Relaxed structures: NbMo3CN3

In NbMo3CN3, every Mo atom was replaced by Al, V or Cr. Each began in the structure of NbMo3CN3, and the atoms and the lattice relaxed within its symmetry.

NbMo3CN3 (P3m1), relaxed in OFR2 (VASP):
{"group": "P3m1", "cell": {"a": 2.886, "c": 11.429}, "sites": [["C", "1b", "1/3", "2/3", 0.1199], ["Mo", "1a", 0, 0, 0.5019], ["Mo", "1a", 0, 0, 0.7495], ["Mo", "1a", 0, 0, 0.9999], ["N", "1b", "1/3", "2/3", 0.3803], ["N", "1c", "2/3", "1/3", 0.6317], ["N", "1c", "2/3", "1/3", 0.866], ["Nb", "1a", 0, 0, 0.2509]]}

NbAl3CN3 (P3m1), unstable to distortion according to a learned potential, relaxed in PBEsol (VASP):
{"group": "P3m1", "cell": {"a": 2.908, "c": 10.28}, "sites": [["Al", "1a", 0, 0, 0.5062], ["Al", "1a", 0, 0, 0.7489], ["Al", "1a", 0, 0, 0.9918], ["C", "1b", "1/3", "2/3", 0.1167], ["N", "1b", "1/3", "2/3", 0.3927], ["N", "1c", "2/3", "1/3", 0.6227], ["N", "1c", "2/3", "1/3", 0.8733], ["Nb", "1a", 0, 0, 0.2477]]}

NbAl3CN3 (P3m1), unstable to distortion according to a learned potential, relaxed in OFR2 (VASP):
{"group": "P3m1", "cell": {"a": 2.915, "c": 10.288}, "sites": [["Al", "1a", 0, 0, 0.5064], ["Al", "1a", 0, 0, 0.7485], ["Al", "1a", 0, 0, 0.9912], ["C", "1b", "1/3", "2/3", 0.1162], ["N", "1b", "1/3", "2/3", 0.3937], ["N", "1c", "2/3", "1/3", 0.6231], ["N", "1c", "2/3", "1/3", 0.8733], ["Nb", "1a", 0, 0, 0.2476]]}

NbV3CN3 (P3m1), spin-polarized, relaxed in r2SCAN (VASP):
{"group": "P3m1", "cell": {"a": 2.88, "c": 10.646}, "sites": [["C", "1b", "1/3", "2/3", 0.1119], ["N", "1b", "1/3", "2/3", 0.3899], ["N", "1c", "2/3", "1/3", 0.6299], ["N", "1c", "2/3", "1/3", 0.8685], ["Nb", "1a", 0, 0, 0.2502], ["V", "1a", 0, 0, 0.5074], ["V", "1a", 0, 0, 0.7492], ["V", "1a", 0, 0, 0.9931]]}

NbV3CN3 (P3m1), spin-polarized, relaxed in PBEsol (VASP):
{"group": "P3m1", "cell": {"a": 2.817, "c": 10.708}, "sites": [["C", "1b", "1/3", "2/3", 0.1107], ["N", "1b", "1/3", "2/3", 0.3894], ["N", "1c", "2/3", "1/3", 0.6298], ["N", "1c", "2/3", "1/3", 0.8689], ["Nb", "1a", 0, 0, 0.2507], ["V", "1a", 0, 0, 0.508], ["V", "1a", 0, 0, 0.7498], ["V", "1a", 0, 0, 0.9926]]}

NbV3CN3 (P3m1), spin-polarized, relaxed in OFR2 (VASP) (doubtful):
{"group": "P3m1", "cell": {"a": 2.845, "c": 10.694}, "sites": [["C", "1b", "1/3", "2/3", 0.1107], ["N", "1b", "1/3", "2/3", 0.3898], ["N", "1c", "2/3", "1/3", 0.6294], ["N", "1c", "2/3", "1/3", 0.8693], ["Nb", "1a", 0, 0, 0.2504], ["V", "1a", 0, 0, 0.508], ["V", "1a", 0, 0, 0.7498], ["V", "1a", 0, 0, 0.9926]]}

NbCr3CN3 (P3m1), relaxed in PBEsol (VASP):
{"group": "P3m1", "cell": {"a": 2.757, "c": 10.57}, "sites": [["C", "1b", "1/3", "2/3", 0.1051], ["Cr", "1a", 0, 0, 0.5116], ["Cr", "1a", 0, 0, 0.7491], ["Cr", "1a", 0, 0, 0.9891], ["N", "1b", "1/3", "2/3", 0.3953], ["N", "1c", "2/3", "1/3", 0.6317], ["N", "1c", "2/3", "1/3", 0.8658], ["Nb", "1a", 0, 0, 0.2523]]}

NbCr3CN3 (P3m1), relaxed in OFR2 (VASP):
{"group": "P3m1", "cell": {"a": 2.776, "c": 10.597}, "sites": [["C", "1b", "1/3", "2/3", 0.105], ["Cr", "1a", 0, 0, 0.5115], ["Cr", "1a", 0, 0, 0.749], ["Cr", "1a", 0, 0, 0.9889], ["N", "1b", "1/3", "2/3", 0.3952], ["N", "1c", "2/3", "1/3", 0.6319], ["N", "1c", "2/3", "1/3", 0.866], ["Nb", "1a", 0, 0, 0.2525]]}

NbV3CN3 (P3m1), held on the lattice of NbMo3CN3, relaxed in r2SCAN (VASP):
{"group": "P3m1", "cell": {"a": 2.895, "c": 11.452}, "sites": [["C", "1b", "1/3", "2/3", 0.1086], ["N", "1b", "1/3", "2/3", 0.3919], ["N", "1c", "2/3", "1/3", 0.6297], ["N", "1c", "2/3", "1/3", 0.8677], ["Nb", "1a", 0, 0, 0.2508], ["V", "1a", 0, 0, 0.5082], ["V", "1a", 0, 0, 0.75], ["V", "1a", 0, 0, 0.9932]]}

NbV3CN3 (P3m1), held on the lattice of NbMo3CN3, relaxed in PBEsol (VASP):
{"group": "P3m1", "cell": {"a": 2.874, "c": 11.373}, "sites": [["C", "1b", "1/3", "2/3", 0.1102], ["N", "1b", "1/3", "2/3", 0.3902], ["N", "1c", "2/3", "1/3", 0.6306], ["N", "1c", "2/3", "1/3", 0.8672], ["Nb", "1a", 0, 0, 0.251], ["V", "1a", 0, 0, 0.508], ["V", "1a", 0, 0, 0.7498], ["V", "1a", 0, 0, 0.9929]]}

NbV3CN3 (P3m1), held on the lattice of NbMo3CN3, relaxed in OFR2 (VASP):
{"group": "P3m1", "cell": {"a": 2.886, "c": 11.429}, "sites": [["C", "1b", "1/3", "2/3", 0.1089], ["N", "1b", "1/3", "2/3", 0.3914], ["N", "1c", "2/3", "1/3", 0.6302], ["N", "1c", "2/3", "1/3", 0.8676], ["Nb", "1a", 0, 0, 0.2512], ["V", "1a", 0, 0, 0.5082], ["V", "1a", 0, 0, 0.7498], ["V", "1a", 0, 0, 0.9927]]}
